Relaxed structures: FeCo7

Shear strain was applied to FeCo7 between [110] and [001]. The strain is the decrease of the right angle between them, in hundredths of a radian. Indices refer to the conventional cell of the ordered crystal (P4/mmm). On the cubic axes of the simpler crystal in which Fe and Co aren't told apart, [001] is of the type <100> and [110] is of the type <100>. Only the atoms relaxed in the strained cells.

FeCo7 (P4/mmm), spin-polarized, relaxed in PBE (VASP):
{"group": "P4/mmm", "cell": {"a": 2.489, "c": 14.186}, "sites": [["Co", "1c", 0.5, 0.5, 0], ["Co", "2g", 0, 0, 0.1235], ["Co", "2g", 0, 0, 0.3697], ["Co", "2h", 0.5, 0.5, 0.2486], ["Fe", "1d", 0.5, 0.5, 0.5]]}

FeCo7 (P4/mmm), +1.12% shear strain between [110] and [001], spin-polarized, relaxed in PBE (VASP):
{"group": "C2/m", "cell": {"a": 3.52, "b": 3.52, "c": 14.186, "beta": 90.64}, "sites": [["Co", "2b", 0, 0.5, 0], ["Co", "4i", 0.0008, 0, 0.1235], ["Co", "4i", 0.0009, 0.5, 0.2486], ["Co", "4i", 0.0028, 0, 0.3697], ["Fe", "2d", 0, 0.5, 0.5]]}

FeCo7 (P4/mmm), +2.25% shear strain between [110] and [001], spin-polarized, relaxed in PBE (VASP):
{"group": "C2/m", "cell": {"a": 3.52, "b": 3.52, "c": 14.187, "beta": 91.29}, "sites": [["Co", "2b", 0, 0.5, 0], ["Co", "4i", 0.0016, 0, 0.1235], ["Co", "4i", 0.0019, 0.5, 0.2486], ["Co", "4i", 0.0058, 0, 0.3697], ["Fe", "2d", 0, 0.5, 0.5]]}

FeCo7 (P4/mmm), +3.38% shear strain between [110] and [001], spin-polarized, relaxed in PBE (VASP):
{"group": "C2/m", "cell": {"a": 3.52, "b": 3.52, "c": 14.188, "beta": 91.94}, "sites": [["Co", "2b", 0, 0.5, 0], ["Co", "4i", 0.0026, 0, 0.1235], ["Co", "4i", 0.0033, 0.5, 0.2485], ["Co", "4i", 0.009, 0, 0.3696], ["Fe", "2d", 0, 0.5, 0.5]]}
